Relaxed structures: MgCd4HgS6

One point defect at a time was put into MgCd4HgS6: S vacancy (site 6 of 6); Hg-on-Cd antisite (site 1 of 4); Hg-on-Cd antisite (site 2 of 4). The perfect cell has 36 atoms. Its lattice was held, and the atoms relaxed.

MgCd4HgS6 (Cm), relaxed in HSE06:
{"group": "Cm", "cell": {"a": 15.272, "b": 4.152, "c": 9.842, "beta": 105.19}, "sites": [["Cd", "2a", 0.055, 0.5, 0.1087], ["Cd", "2a", 0.1097, 0.5, 0.725], ["Cd", "2a", 0.279, 0, 0.0522], ["Cd", "2a", 0.4438, 0.5, 0.3894], ["Hg", "2a", 0.223, 0, 0.4463], ["Mg", "2a", 0.3893, 0.5, 0.7787], ["S", "2a", 0.0958, 0, 0.5722], ["S", "2a", 0.153, 0, 0.179], ["S", "2a", 0.2662, 0.5, 0.8986], ["S", "2a", 0.3217, 0.5, 0.5228], ["S", "2a", 0.4302, 0, 0.237], ["S", "2a", 0.4793, 0, 0.8441]]}

MgCd4HgS6 (Cm), relaxed in PBEsol:
{"group": "Cm", "cell": {"a": 15.144, "b": 4.117, "c": 9.754, "beta": 105.28}, "sites": [["Cd", "2a", 0.0552, 0.5, 0.1091], ["Cd", "2a", 0.1096, 0.5, 0.725], ["Cd", "2a", 0.2786, 0, 0.0525], ["Cd", "2a", 0.4438, 0.5, 0.3887], ["Hg", "2a", 0.2228, 0, 0.4463], ["Mg", "2a", 0.3896, 0.5, 0.7791], ["S", "2a", 0.0957, 0, 0.5722], ["S", "2a", 0.1527, 0, 0.1788], ["S", "2a", 0.2657, 0.5, 0.8993], ["S", "2a", 0.3218, 0.5, 0.5214], ["S", "2a", 0.4303, 0, 0.2367], ["S", "2a", 0.4802, 0, 0.8448]]}

MgCd4HgS6 (Cm), relaxed in r2SCAN:
{"group": "Cm", "cell": {"a": 15.264, "b": 4.148, "c": 9.837, "beta": 105.23}, "sites": [["Cd", "2a", 0.055, 0.5, 0.1086], ["Cd", "2a", 0.1097, 0.5, 0.7254], ["Cd", "2a", 0.279, 0, 0.0521], ["Cd", "2a", 0.4437, 0.5, 0.3892], ["Hg", "2a", 0.2228, 0, 0.4461], ["Mg", "2a", 0.3895, 0.5, 0.7791], ["S", "2a", 0.0956, 0, 0.5724], ["S", "2a", 0.1529, 0, 0.1783], ["S", "2a", 0.2664, 0.5, 0.8985], ["S", "2a", 0.3222, 0.5, 0.5232], ["S", "2a", 0.4303, 0, 0.2369], ["S", "2a", 0.4792, 0, 0.8441]]}

A neutral S vacancy (site 6 of 6) in MgCd4HgS6 (Cm), 36-atom cell, relaxed in HSE06:
35
Lattice="-2.577 0 9.4987 -7.6361 -6.2278 0.0017 7.6361 -6.2278 -0.0017" pbc="T T T"
Cd 3.791 -8.304 0.17
Cd -3.558 -6.241 0.569
Cd 4.079 -4.139 0.567
Cd 0.518 -10.41 1.056
Cd 0.518 -6.198 1.056
Cd 0.17 -2.076 1.426
S 1.843 -8.304 1.724
S 1.801 -4.105 1.749
S -5.835 -6.275 1.751
S -1.699 -10.519 2.305
S -1.699 -6.089 2.305
Cd 5.966 -6.688 3.463
Cd -1.671 -3.692 3.465
Cd -1.841 -8.304 3.643
Hg -5.285 -6.169 4.273
Hg 2.351 -4.21 4.271
Hg 2.303 -8.304 4.355
S 3.745 -6.28 4.892
S -3.891 -4.099 4.893
S -4.022 -8.304 4.966
S 0.003 -8.304 5.414
S -7.615 -6.303 5.411
S 0.021 -4.076 5.409
Cd -0.237 -10.441 6.798
Cd -0.237 -6.166 6.798
Cd -0.218 -2.076 7.001
Mg -3.688 -8.304 7.401
Mg 3.99 -6.267 7.372
Mg -3.646 -4.113 7.374
S -2.485 -10.39 8.02
S -2.485 -6.218 8.02
S -2.516 -2.076 8.226
S 1.743 -6.18 8.487
S -5.893 -4.199 8.489
S -5.86 -8.304 8.596

A neutral S vacancy (site 6 of 6) in MgCd4HgS6 (Cm), 36-atom cell, relaxed in PBEsol:
35
Lattice="-2.562 0 9.4116 -7.572 -6.175 0.007 7.572 -6.175 -0.007" pbc="T T T"
Cd 3.736 -8.233 0.155
Cd -3.543 -6.187 0.576
Cd 4.029 -4.105 0.569
Cd 0.508 -10.321 1.053
Cd 0.508 -6.146 1.053
Cd 0.135 -2.058 1.448
S 1.817 -8.233 1.716
S -5.802 -6.229 1.741
S 1.77 -4.063 1.734
S -1.692 -10.446 2.29
S -1.692 -6.021 2.29
Cd 5.932 -6.668 3.397
Cd -1.64 -3.623 3.404
Cd -1.825 -8.233 3.59
Hg -5.237 -6.106 4.242
Hg 2.335 -4.185 4.235
Hg 2.279 -8.233 4.321
S 3.744 -6.233 4.816
S -3.828 -4.058 4.823
S -3.984 -8.233 4.905
S -0.006 -8.233 5.36
S -7.556 -6.257 5.36
S 0.016 -4.034 5.353
Cd -0.241 -10.355 6.731
Cd -0.241 -6.112 6.731
Cd -0.228 -2.058 6.947
Mg -3.66 -8.233 7.336
Mg 3.959 -6.22 7.297
Mg -3.613 -4.071 7.304
S -2.457 -10.303 7.954
S -2.458 -6.163 7.954
S -2.485 -2.058 8.188
S 1.714 -6.12 8.406
S -5.858 -4.172 8.413
S -5.825 -8.233 8.532

A neutral S vacancy (site 6 of 6) in MgCd4HgS6 (Cm), 36-atom cell, relaxed in r2SCAN:
35
Lattice="-2.5787 0 9.4925 -7.6322 -6.2217 0.0041 7.6322 -6.2217 -0.0041" pbc="T T T"
Cd 3.77 -8.296 0.153
Cd -3.562 -6.234 0.571
Cd 4.071 -4.135 0.567
Cd 0.518 -10.397 1.063
Cd 0.518 -6.195 1.063
Cd 0.141 -2.074 1.446
S 1.845 -8.296 1.733
S -5.839 -6.277 1.747
S 1.793 -4.093 1.743
S -1.703 -10.523 2.307
S -1.703 -6.068 2.307
Cd 5.972 -6.72 3.431
Cd -1.66 -3.649 3.435
Cd -1.847 -8.296 3.621
Hg -5.275 -6.149 4.274
Hg 2.358 -4.221 4.27
Hg 2.295 -8.296 4.387
S 3.774 -6.281 4.887
S -3.859 -4.089 4.891
S -4.014 -8.296 4.965
S -0.014 -8.296 5.41
S -7.618 -6.304 5.4
S 0.015 -4.065 5.396
Cd -0.246 -10.439 6.787
Cd -0.246 -6.153 6.787
Cd -0.224 -2.074 7.004
Mg -3.685 -8.296 7.399
Mg 3.991 -6.261 7.371
Mg -3.641 -4.108 7.375
S -2.486 -10.379 8.02
S -2.486 -6.212 8.02
S -2.517 -2.074 8.237
S 1.739 -6.171 8.471
S -5.893 -4.198 8.475
S -5.854 -8.296 8.592

A neutral Hg-on-Cd antisite (site 1 of 4) in MgCd4HgS6 (Cm), 36-atom cell, relaxed in HSE06:
36
Lattice="-2.577 0 9.4987 -7.6361 -6.2278 0.0017 7.6361 -6.2278 -0.0017" pbc="T T T"
Hg 4.124 -8.304 0.491
Cd -3.51 -6.229 0.5
Cd 4.126 -4.15 0.498
Cd 0.56 -10.382 1.032
Cd 0.56 -6.225 1.032
Cd 0.565 -2.076 1.028
S 1.863 -8.304 1.71
S -5.761 -6.228 1.703
S 1.875 -4.152 1.702
S -1.676 -10.379 2.252
S -1.676 -6.228 2.252
S -1.666 -2.076 2.257
Cd -1.863 -8.304 3.699
Cd 5.772 -6.226 3.697
Cd -1.864 -4.154 3.698
Hg 2.256 -8.304 4.245
Hg -5.382 -6.228 4.242
Hg 2.255 -4.152 4.24
S -4.071 -8.304 4.967
S 3.566 -6.227 4.965
S -4.07 -4.152 4.967
S -0.014 -8.304 5.435
S -7.648 -6.228 5.435
S -0.012 -4.152 5.434
Cd -0.198 -10.379 6.884
Cd -0.198 -6.228 6.884
Cd -0.19 -2.076 6.884
Mg -3.697 -8.304 7.398
Mg 3.945 -6.23 7.395
Mg -3.691 -4.15 7.397
S -2.493 -10.38 8.019
S -2.493 -6.228 8.019
S -2.487 -2.076 8.017
S -5.886 -8.304 8.537
S 1.751 -6.215 8.525
S -5.886 -4.164 8.527

A neutral Hg-on-Cd antisite (site 1 of 4) in MgCd4HgS6 (Cm), 36-atom cell, relaxed in PBEsol:
36
Lattice="-2.562 0 9.4116 -7.572 -6.175 0.007 7.572 -6.175 -0.007" pbc="T T T"
Hg 4.082 -8.233 0.484
Cd -3.489 -6.178 0.5
Cd 4.083 -4.114 0.493
Cd 0.554 -10.295 1.027
Cd 0.554 -6.172 1.027
Cd 0.563 -2.058 1.024
S 1.841 -8.233 1.692
S -5.716 -6.174 1.69
S 1.856 -4.118 1.683
S -1.664 -10.292 2.229
S -1.664 -6.175 2.229
S -1.649 -2.058 2.236
Cd -1.848 -8.233 3.659
Cd 5.723 -6.173 3.652
Cd -1.849 -4.118 3.659
Hg 2.23 -8.233 4.204
Hg -5.341 -6.175 4.207
Hg 2.231 -4.117 4.2
S -4.035 -8.233 4.91
S 3.538 -6.175 4.903
S -4.034 -4.117 4.91
S -0.02 -8.233 5.386
S -7.59 -6.176 5.39
S -0.018 -4.116 5.383
Cd -0.203 -10.292 6.819
Cd -0.203 -6.174 6.819
Cd -0.194 -2.058 6.821
Mg -3.669 -8.233 7.334
Mg 3.91 -6.177 7.325
Mg -3.662 -4.115 7.332
S -2.464 -10.291 7.953
S -2.464 -6.175 7.953
S -2.459 -2.058 7.951
S 1.72 -6.157 8.447
S -5.852 -8.233 8.467
S -5.852 -4.134 8.454

A neutral Hg-on-Cd antisite (site 1 of 4) in MgCd4HgS6 (Cm), 36-atom cell, relaxed in r2SCAN:
36
Lattice="-2.5787 0 9.4925 -7.6322 -6.2217 0.0041 7.6322 -6.2217 -0.0041" pbc="T T T"
Hg 4.116 -8.296 0.49
Cd -3.509 -6.224 0.499
Cd 4.124 -4.146 0.495
Cd 0.557 -10.374 1.03
Cd 0.557 -6.217 1.03
Cd 0.565 -2.074 1.026
S 1.855 -8.296 1.706
S -5.757 -6.221 1.697
S 1.875 -4.148 1.693
S -1.676 -10.369 2.25
S -1.676 -6.222 2.25
S -1.661 -2.074 2.258
Cd -1.864 -8.296 3.695
Cd 5.766 -6.219 3.69
Cd -1.866 -4.15 3.694
Hg 2.252 -8.296 4.243
Hg -5.383 -6.222 4.239
Hg 2.25 -4.147 4.235
S -4.063 -8.296 4.969
S 3.57 -6.221 4.965
S -4.063 -4.149 4.969
S -0.02 -8.296 5.435
S -7.651 -6.222 5.436
S -0.018 -4.148 5.432
Cd -0.201 -10.369 6.882
Cd -0.201 -6.222 6.882
Cd -0.192 -2.074 6.882
Mg -3.696 -8.296 7.397
Mg 3.944 -6.224 7.391
Mg -3.688 -4.146 7.395
S -2.495 -10.369 8.014
S -2.495 -6.222 8.014
S -2.489 -2.074 8.011
S -5.883 -8.296 8.531
S 1.751 -6.205 8.513
S -5.882 -4.165 8.517

A neutral Hg-on-Cd antisite (site 2 of 4) in MgCd4HgS6 (Cm), 36-atom cell, relaxed in HSE06:
36
Lattice="-2.577 0 9.4987 -7.6361 -6.2278 0.0017 7.6361 -6.2278 -0.0017" pbc="T T T"
Cd 4.125 -8.305 0.495
Cd -3.508 -6.228 0.497
Cd 4.125 -4.151 0.495
Cd 0.56 -10.38 1.031
Cd 0.561 -6.228 1.04
Cd 0.56 -2.075 1.031
S 1.875 -8.305 1.699
S -5.761 -6.228 1.701
S 1.875 -4.151 1.699
S -1.676 -10.379 2.251
S -1.678 -6.228 2.254
S -1.676 -2.077 2.251
Cd -1.862 -8.303 3.699
Cd 5.778 -6.228 3.695
Cd -1.862 -4.152 3.699
Hg 2.262 -8.302 4.235
Hg -5.38 -6.228 4.24
Hg 2.262 -4.153 4.235
S -4.069 -8.303 4.966
S 3.569 -6.228 4.96
S -4.069 -4.153 4.966
S -0.006 -8.312 5.428
S -7.646 -6.228 5.436
S -0.006 -4.143 5.428
Cd -0.193 -10.38 6.888
Hg -0.209 -6.228 6.893
Cd -0.193 -2.075 6.888
Mg -3.7 -8.309 7.396
Mg 3.941 -6.228 7.39
Mg -3.7 -4.146 7.396
S -2.492 -10.381 8.017
S -2.514 -6.228 8.031
S -2.492 -2.075 8.017
S -5.887 -8.304 8.538
S 1.758 -6.228 8.541
S -5.887 -4.152 8.538

A neutral Hg-on-Cd antisite (site 2 of 4) in MgCd4HgS6 (Cm), 36-atom cell, relaxed in PBEsol:
36
Lattice="-2.562 0 9.4116 -7.572 -6.175 0.007 7.572 -6.175 -0.007" pbc="T T T"
Cd 4.083 -8.234 0.492
Cd -3.485 -6.175 0.497
Cd 4.083 -4.116 0.492
Cd 0.556 -10.293 1.025
Cd 0.555 -6.175 1.037
Cd 0.556 -2.057 1.025
S 1.854 -8.235 1.679
S -5.716 -6.175 1.687
S 1.854 -4.115 1.679
S -1.661 -10.292 2.228
S -1.665 -6.175 2.233
S -1.661 -2.058 2.228
Cd -1.847 -8.234 3.659
Cd 5.729 -6.175 3.65
Cd -1.847 -4.116 3.659
Hg 2.239 -8.233 4.193
Hg -5.34 -6.175 4.203
Hg 2.239 -4.117 4.193
S -4.032 -8.232 4.91
S 3.54 -6.175 4.898
S -4.032 -4.118 4.91
S -0.01 -8.246 5.375
S -7.587 -6.175 5.39
S -0.01 -4.104 5.375
Cd -0.197 -10.294 6.823
Hg -0.216 -6.175 6.829
Cd -0.197 -2.056 6.823
Mg -3.673 -8.24 7.333
Mg 3.906 -6.175 7.321
Mg -3.673 -4.11 7.333
S -2.463 -10.293 7.95
S -2.492 -6.175 7.969
S -2.463 -2.057 7.95
S -5.854 -8.234 8.469
S 1.73 -6.175 8.469
S -5.854 -4.116 8.469

A neutral Hg-on-Cd antisite (site 2 of 4) in MgCd4HgS6 (Cm), 36-atom cell, relaxed in r2SCAN:
36
Lattice="-2.5787 0 9.4925 -7.6322 -6.2217 0.0041 7.6322 -6.2217 -0.0041" pbc="T T T"
Cd 4.123 -8.296 0.493
Cd -3.506 -6.222 0.496
Cd 4.123 -4.147 0.493
Cd 0.559 -10.37 1.03
Cd 0.559 -6.222 1.04
Cd 0.559 -2.073 1.03
S 1.873 -8.297 1.69
S -5.758 -6.222 1.695
S 1.873 -4.147 1.69
S -1.674 -10.369 2.248
S -1.674 -2.075 2.248
S -1.677 -6.222 2.252
Cd -1.864 -8.295 3.695
Cd 5.774 -6.222 3.687
Cd -1.864 -4.148 3.695
Hg 2.259 -8.294 4.229
Hg -5.381 -6.222 4.237
Hg 2.259 -4.15 4.229
S -4.061 -8.295 4.968
S 3.574 -6.222 4.96
S -4.061 -4.149 4.968
S -0.01 -8.308 5.423
S -7.648 -6.222 5.437
S -0.01 -4.135 5.423
Cd -0.196 -10.371 6.887
Hg -0.216 -6.222 6.894
Cd -0.196 -2.073 6.887
Mg -3.701 -8.303 7.395
Mg 3.941 -6.222 7.385
Mg -3.701 -4.14 7.395
S -2.494 -10.37 8.012
S -2.526 -6.222 8.03
S -2.494 -2.073 8.012
S -5.886 -8.296 8.532
S 1.762 -6.222 8.536
S -5.886 -4.147 8.532
